Relaxed structures: C4H14Cl2CoN2O6

In C4H14Cl2CoN2O6, every Cl atom was replaced by F, Br or I. Each began in the structure of C4H14Cl2CoN2O6, and the atoms and the lattice relaxed within its symmetry.

C4H14Cl2CoN2O6 (P21/c), spin-polarized, relaxed in PBEsol:
{"group": "P2_1/c", "cell": {"a": 9.514, "b": 6.743, "c": 10.623, "beta": 122.3}, "sites": [["C", "4e", 0.3864, 0.5081, 0.3424], ["C", "4e", 0.4997, 0.6784, 0.424], ["Cl", "4e", 0.1351, 0.5053, 0.7719], ["Co", "2a", 0, 0, 0], ["H", "4e", 0.0955, 0.1854, 0.4137], ["H", "4e", 0.1524, 0.747, 0.4217], ["H", "4e", 0.1749, 0.1522, 0.5889], ["H", "4e", 0.2308, 0.7261, 0.0938], ["H", "4e", 0.3095, 0.234, 0.3585], ["H", "4e", 0.4191, 0.6894, 0.8959], ["H", "4e", 0.4211, 0.2013, 0.1219], ["N", "4e", 0.3955, 0.1535, 0.9169], ["O", "4e", 0.1202, 0.2472, 0.0063], ["O", "4e", 0.1894, 0.6706, 0.5139], ["O", "4e", 0.2864, 0.5236, 0.2041]]}

C4H14Cl2CoN2O6 (P21/c), spin-polarized, relaxed in r2SCAN:
{"group": "P2_1/c", "cell": {"a": 9.45, "b": 6.822, "c": 10.642, "beta": 121.64}, "sites": [["C", "4e", 0.3886, 0.5117, 0.3432], ["C", "4e", 0.4924, 0.1749, 0.0739], ["Cl", "4e", 0.132, 0.5101, 0.7699], ["Co", "2a", 0, 0, 0], ["H", "4e", 0.0886, 0.1772, 0.4155], ["H", "4e", 0.1624, 0.7333, 0.424], ["H", "4e", 0.1665, 0.1457, 0.5864], ["H", "4e", 0.2374, 0.7391, 0.0916], ["H", "4e", 0.3056, 0.246, 0.3573], ["H", "4e", 0.4115, 0.1901, 0.1182], ["H", "4e", 0.4338, 0.691, 0.9], ["N", "4e", 0.3914, 0.1471, 0.9158], ["O", "4e", 0.1097, 0.2415, 0.5055], ["O", "4e", 0.1989, 0.6599, 0.5145], ["O", "4e", 0.2922, 0.5296, 0.2071]]}

C4H14Cl2CoN2O6 (P21/c), spin-polarized, relaxed in HISS:
{"group": "P2_1/c", "cell": {"a": 9.871, "b": 6.9, "c": 10.904, "beta": 122.84}, "sites": [["C", "4e", 0.3884, 0.5046, 0.0444], ["C", "4e", 0.4979, 0.6714, 0.0745], ["Cl", "4e", 0.1409, 0.5032, 0.3688], ["Co", "2a", 0, 0, 0], ["H", "4e", 0.1014, 0.1981, 0.6858], ["H", "4e", 0.1457, 0.7489, 0.7229], ["H", "4e", 0.1766, 0.1637, 0.5931], ["H", "4e", 0.2204, 0.7198, 0.1312], ["H", "4e", 0.3184, 0.2424, 0.9553], ["H", "4e", 0.4212, 0.7019, 0.5263], ["H", "4e", 0.4296, 0.1915, 0.308], ["N", "4e", 0.3985, 0.1491, 0.479], ["O", "4e", 0.1255, 0.2402, 0.1205], ["O", "4e", 0.1756, 0.6821, 0.6634], ["O", "4e", 0.2924, 0.516, 0.0835]]}

C4H14Cl2CoN2O6 (P21/c), spin-polarized, relaxed in HSE06:
{"group": "P2_1/c", "cell": {"a": 9.86, "b": 6.968, "c": 10.942, "beta": 122.3}, "sites": [["C", "4e", 0.3851, 0.5041, 0.0419], ["C", "4e", 0.4945, 0.6708, 0.0725], ["Cl", "4e", 0.1407, 0.5004, 0.3679], ["Co", "2a", 0, 0, 0], ["H", "4e", 0.1026, 0.202, 0.6867], ["H", "4e", 0.1426, 0.75, 0.2198], ["H", "4e", 0.1759, 0.1669, 0.5921], ["H", "4e", 0.2166, 0.7172, 0.1272], ["H", "4e", 0.3182, 0.242, 0.954], ["H", "4e", 0.4177, 0.7033, 0.5236], ["H", "4e", 0.4352, 0.1918, 0.3104], ["N", "4e", 0.3987, 0.1495, 0.4787], ["O", "4e", 0.1285, 0.2354, 0.1226], ["O", "4e", 0.1739, 0.6834, 0.6609], ["O", "4e", 0.2861, 0.515, 0.0786]]}

C4H14F2CoN2O6 (P21/c), spin-polarized, relaxed in r2SCAN:
{"group": "P2_1/c", "cell": {"a": 9.294, "b": 6.276, "c": 9.18, "beta": 117.07}, "sites": [["C", "4e", 0.3932, 0.5121, 0.3297], ["C", "4e", 0.4977, 0.1945, 0.083], ["Co", "2a", 0, 0, 0], ["F", "4e", 0.1614, 0.0324, 0.2445], ["H", "4e", 0.0957, 0.1615, 0.3607], ["H", "4e", 0.1398, 0.1268, 0.5441], ["H", "4e", 0.1429, 0.7367, 0.8572], ["H", "4e", 0.228, 0.7349, 0.0457], ["H", "4e", 0.3201, 0.2159, 0.345], ["H", "4e", 0.4153, 0.2149, 0.1369], ["H", "4e", 0.4262, 0.6634, 0.8875], ["N", "4e", 0.405, 0.1691, 0.908], ["O", "4e", 0.0699, 0.2109, 0.4481], ["O", "4e", 0.1731, 0.6698, 0.4512], ["O", "4e", 0.2989, 0.5328, 0.1815]]}

C4H14F2CoN2O6 (P21/c), spin-polarized, relaxed in HISS:
{"group": "P2_1/c", "cell": {"a": 9.489, "b": 6.34, "c": 9.295, "beta": 117.98}, "sites": [["C", "4e", 0.3927, 0.5099, 0.3315], ["C", "4e", 0.499, 0.6914, 0.4169], ["Co", "2a", 0, 0, 0], ["F", "4e", 0.1577, 0.0384, 0.2442], ["H", "4e", 0.0966, 0.1658, 0.3626], ["H", "4e", 0.1398, 0.7371, 0.8629], ["H", "4e", 0.1434, 0.1333, 0.5446], ["H", "4e", 0.2253, 0.7289, 0.0497], ["H", "4e", 0.3206, 0.2209, 0.3493], ["H", "4e", 0.4215, 0.6722, 0.8903], ["H", "4e", 0.4258, 0.217, 0.1406], ["N", "4e", 0.4036, 0.1653, 0.9112], ["O", "4e", 0.0748, 0.2157, 0.4495], ["O", "4e", 0.1711, 0.6757, 0.4578], ["O", "4e", 0.2999, 0.5281, 0.185]]}

C4H14F2CoN2O6 (P21/c), spin-polarized, relaxed in HSE06:
{"group": "P2_1/c", "cell": {"a": 9.611, "b": 6.431, "c": 9.402, "beta": 118.91}, "sites": [["C", "4e", 0.3911, 0.0089, 0.5615], ["C", "4e", 0.497, 0.1896, 0.5803], ["Co", "2a", 0, 0, 0], ["F", "4e", 0.1574, 0.5532, 0.4131], ["H", "4e", 0.0961, 0.6723, 0.2355], ["H", "4e", 0.136, 0.2469, 0.2702], ["H", "4e", 0.1382, 0.6364, 0.0981], ["H", "4e", 0.2245, 0.2283, 0.6715], ["H", "4e", 0.3188, 0.7231, 0.4719], ["H", "4e", 0.4188, 0.1758, 0.029], ["H", "4e", 0.4296, 0.7176, 0.7896], ["N", "4e", 0.403, 0.6642, 0.9931], ["O", "4e", 0.0683, 0.7171, 0.1249], ["O", "4e", 0.1729, 0.1683, 0.2074], ["O", "4e", 0.2967, 0.0261, 0.6153]]}

C4H14Br2CoN2O6 (P21/c), spin-polarized, relaxed in r2SCAN:
{"group": "P2_1/c", "cell": {"a": 9.714, "b": 7.061, "c": 11.192, "beta": 124.92}, "sites": [["Br", "4e", 0.1291, 0.517, 0.3494], ["C", "4e", 0.3813, 0.5124, 0.0373], ["C", "4e", 0.4896, 0.1638, 0.4163], ["Co", "2a", 0, 0, 0], ["H", "4e", 0.0901, 0.1918, 0.6627], ["H", "4e", 0.167, 0.7223, 0.7256], ["H", "4e", 0.1674, 0.1548, 0.5742], ["H", "4e", 0.2325, 0.736, 0.1306], ["H", "4e", 0.2909, 0.2365, 0.4329], ["H", "4e", 0.4137, 0.1701, 0.2973], ["H", "4e", 0.4431, 0.7018, 0.5416], ["N", "4e", 0.3805, 0.1349, 0.4639], ["O", "4e", 0.1205, 0.246, 0.1033], ["O", "4e", 0.1995, 0.6598, 0.6678], ["O", "4e", 0.2796, 0.5287, 0.0711]]}

C4H14Br2CoN2O6 (P21/c), spin-polarized, relaxed in HISS:
{"group": "P2_1/c", "cell": {"a": 9.825, "b": 7.076, "c": 11.518, "beta": 122.15}, "sites": [["Br", "4e", 0.1389, 0.5105, 0.3576], ["C", "4e", 0.3848, 0.5029, 0.0395], ["C", "4e", 0.4992, 0.6626, 0.0753], ["Co", "2a", 0, 0, 0], ["H", "4e", 0.1055, 0.214, 0.6769], ["H", "4e", 0.1446, 0.7422, 0.7073], ["H", "4e", 0.1807, 0.1738, 0.5895], ["H", "4e", 0.2128, 0.7146, 0.1158], ["H", "4e", 0.3126, 0.2477, 0.4475], ["H", "4e", 0.427, 0.7102, 0.5336], ["H", "4e", 0.4314, 0.1747, 0.3136], ["N", "4e", 0.394, 0.1424, 0.4732], ["O", "4e", 0.1355, 0.2276, 0.1182], ["O", "4e", 0.1703, 0.685, 0.6454], ["O", "4e", 0.286, 0.5117, 0.0745]]}

C4H14Br2CoN2O6 (P21/c), spin-polarized, relaxed in HSE06:
{"group": "P2_1/c", "cell": {"a": 9.814, "b": 7.143, "c": 11.539, "beta": 121.66}, "sites": [["Br", "4e", 0.139, 0.5077, 0.357], ["C", "4e", 0.3816, 0.5021, 0.0372], ["C", "4e", 0.4953, 0.6622, 0.0733], ["Co", "2a", 0, 0, 0], ["H", "4e", 0.1071, 0.2178, 0.6781], ["H", "4e", 0.1416, 0.7439, 0.7046], ["H", "4e", 0.18, 0.177, 0.5886], ["H", "4e", 0.2089, 0.712, 0.1122], ["H", "4e", 0.3134, 0.249, 0.4467], ["H", "4e", 0.4224, 0.7116, 0.5303], ["H", "4e", 0.4375, 0.1756, 0.3159], ["N", "4e", 0.3947, 0.1433, 0.4731], ["O", "4e", 0.1385, 0.223, 0.1201], ["O", "4e", 0.1688, 0.6864, 0.6433], ["O", "4e", 0.2798, 0.5102, 0.07]]}

C4H14I2CoN2O6 (P21/c), spin-polarized, relaxed in r2SCAN:
{"group": "P2_1/c", "cell": {"a": 9.461, "b": 7.305, "c": 12.099, "beta": 122.95}, "sites": [["C", "4e", 0.3699, 0.5169, 0.0267], ["C", "4e", 0.4736, 0.1301, 0.3988], ["Co", "2a", 0, 0, 0], ["H", "4e", 0.0893, 0.2065, 0.6507], ["H", "4e", 0.1663, 0.1657, 0.5678], ["H", "4e", 0.1667, 0.7106, 0.7082], ["H", "4e", 0.2202, 0.7312, 0.1125], ["H", "4e", 0.2477, 0.1762, 0.3892], ["H", "4e", 0.4154, 0.1024, 0.2939], ["H", "4e", 0.4888, 0.7257, 0.584], ["I", "4e", 0.1502, 0.5248, 0.3514], ["N", "4e", 0.3524, 0.0955, 0.4343], ["O", "4e", 0.1291, 0.2342, 0.1006], ["O", "4e", 0.1911, 0.6614, 0.6455], ["O", "4e", 0.2605, 0.5301, 0.054]]}

C4H14I2CoN2O6 (P21/c), spin-polarized, relaxed in HISS:
{"group": "P2_1/c", "cell": {"a": 9.796, "b": 7.247, "c": 12.431, "beta": 120.15}, "sites": [["C", "4e", 0.3801, 0.5042, 0.0335], ["C", "4e", 0.4922, 0.1455, 0.4174], ["Co", "2a", 0, 0, 0], ["H", "4e", 0.1073, 0.2259, 0.6625], ["H", "4e", 0.1451, 0.7299, 0.6904], ["H", "4e", 0.1807, 0.1806, 0.58], ["H", "4e", 0.204, 0.7143, 0.0999], ["H", "4e", 0.2942, 0.2209, 0.4286], ["H", "4e", 0.4315, 0.1375, 0.3165], ["H", "4e", 0.4507, 0.7203, 0.5552], ["I", "4e", 0.1453, 0.5242, 0.3499], ["N", "4e", 0.3808, 0.1245, 0.4595], ["O", "4e", 0.1383, 0.22, 0.1074], ["O", "4e", 0.1636, 0.6832, 0.6263], ["O", "4e", 0.2789, 0.5111, 0.0646]]}

C4H14I2CoN2O6 (P21/c), spin-polarized, relaxed in HSE06:
{"group": "P2_1/c", "cell": {"a": 9.775, "b": 7.354, "c": 12.405, "beta": 118.56}, "sites": [["C", "4e", 0.3739, 0.5012, 0.0288], ["C", "4e", 0.4925, 0.6505, 0.0728], ["Co", "2a", 0, 0, 0], ["H", "4e", 0.1131, 0.2377, 0.6667], ["H", "4e", 0.1371, 0.7351, 0.6842], ["H", "4e", 0.1783, 0.1877, 0.5781], ["H", "4e", 0.1936, 0.7078, 0.0912], ["H", "4e", 0.3066, 0.2328, 0.4347], ["H", "4e", 0.4291, 0.7216, 0.5383], ["H", "4e", 0.4535, 0.1534, 0.327], ["I", "4e", 0.1441, 0.5172, 0.3468], ["N", "4e", 0.389, 0.1325, 0.4642], ["O", "4e", 0.1434, 0.2101, 0.1097], ["O", "4e", 0.1569, 0.6885, 0.62], ["O", "4e", 0.2666, 0.5066, 0.0552]]}

C4H14Br2CoN2O6 (P21/c), held on the lattice of C4H14Cl2CoN2O6, spin-polarized, relaxed in PBEsol:
{"group": "P2_1/c", "cell": {"a": 9.525, "b": 6.749, "c": 10.623, "beta": 122.33}, "sites": [["Br", "4e", 0.1323, 0.5211, 0.7806], ["C", "4e", 0.3893, 0.5121, 0.3425], ["C", "4e", 0.4887, 0.1739, 0.0743], ["Co", "2a", 0, 0, 0], ["H", "4e", 0.0845, 0.1754, 0.4218], ["H", "4e", 0.17, 0.7229, 0.4339], ["H", "4e", 0.1719, 0.1429, 0.5974], ["H", "4e", 0.242, 0.7427, 0.1031], ["H", "4e", 0.2995, 0.2452, 0.3562], ["H", "4e", 0.4066, 0.1847, 0.1182], ["H", "4e", 0.4391, 0.6869, 0.8979], ["N", "4e", 0.3884, 0.1459, 0.9155], ["O", "4e", 0.1072, 0.2414, 0.5142], ["O", "4e", 0.2052, 0.6492, 0.527], ["O", "4e", "7/24", 0.5306, 0.204]]}

C4H14Br2CoN2O6 (P21/c), held on the lattice of C4H14Cl2CoN2O6, spin-polarized, relaxed in r2SCAN:
{"group": "P2_1/c", "cell": {"a": 9.466, "b": 6.809, "c": 10.651, "beta": 121.69}, "sites": [["Br", "4e", 0.1306, 0.5267, 0.781], ["C", "4e", 0.3941, 0.5138, 0.343], ["C", "4e", 0.4826, 0.1721, 0.0717], ["Co", "2a", 0, 0, 0], ["H", "4e", 0.0741, 0.166, 0.424], ["H", "4e", 0.1676, 0.1411, 0.596], ["H", "4e", 0.18, 0.71, 0.438], ["H", "4e", 0.2492, 0.7449, 0.6028], ["H", "4e", 0.2993, 0.246, 0.8539], ["H", "4e", 0.3985, 0.1809, 0.1127], ["H", "4e", 0.4486, 0.6897, 0.9018], ["N", "4e", 0.3872, 0.1417, 0.9139], ["O", "4e", 0.096, 0.2312, 0.514], ["O", "4e", 0.2131, 0.6393, 0.5292], ["O", "4e", 0.3024, 0.5325, 0.2064]]}

C4H14Br2CoN2O6 (P21/c), held on the lattice of C4H14Cl2CoN2O6, spin-polarized, relaxed in HISS:
{"group": "P2_1/c", "cell": {"a": 9.892, "b": 6.863, "c": 10.897, "beta": 123.0}, "sites": [["Br", "4e", 0.14, 0.5198, 0.3577], ["C", "4e", 0.3921, 0.5103, 0.048], ["C", "4e", 0.4871, 0.1667, 0.4135], ["Co", "2a", 0, 0, 0], ["H", "4e", 0.0885, 0.1822, 0.6655], ["H", "4e", 0.1658, 0.7213, 0.7313], ["H", "4e", 0.1711, 0.1501, 0.5795], ["H", "4e", 0.2344, 0.7413, 0.1365], ["H", "4e", 0.305, 0.2438, 0.4459], ["H", "4e", 0.4107, 0.1725, 0.2949], ["H", "4e", 0.4465, 0.6971, 0.5481], ["N", "4e", 0.3896, 0.14, 0.4725], ["O", "4e", 0.1093, 0.2429, 0.5976], ["O", "4e", 0.194, 0.6561, 0.6698], ["O", "4e", 0.2992, 0.5259, 0.09]]}

C4H14Br2CoN2O6 (P21/c), held on the lattice of C4H14Cl2CoN2O6, spin-polarized, relaxed in HSE06:
{"group": "P2_1/c", "cell": {"a": 9.852, "b": 6.972, "c": 10.948, "beta": 122.28}, "sites": [["Br", "4e", 0.141, 0.5155, 0.3573], ["C", "4e", 0.3875, 0.5093, 0.0445], ["C", "4e", 0.4918, 0.1652, 0.416], ["Co", "2a", 0, 0, 0], ["H", "4e", 0.0927, 0.1903, 0.67], ["H", "4e", 0.1603, 0.7257, 0.7271], ["H", "4e", 0.1711, 0.1558, 0.5799], ["H", "4e", 0.2282, 0.7362, 0.1313], ["H", "4e", 0.3052, 0.244, 0.4445], ["H", "4e", 0.4182, 0.1718, 0.2981], ["H", "4e", 0.4414, 0.7003, 0.5448], ["N", "4e", 0.3897, 0.14, 0.4717], ["O", "4e", 0.1156, 0.2483, 0.1035], ["O", "4e", 0.1897, 0.6608, 0.666], ["O", "4e", 0.2906, 0.5242, 0.0835]]}
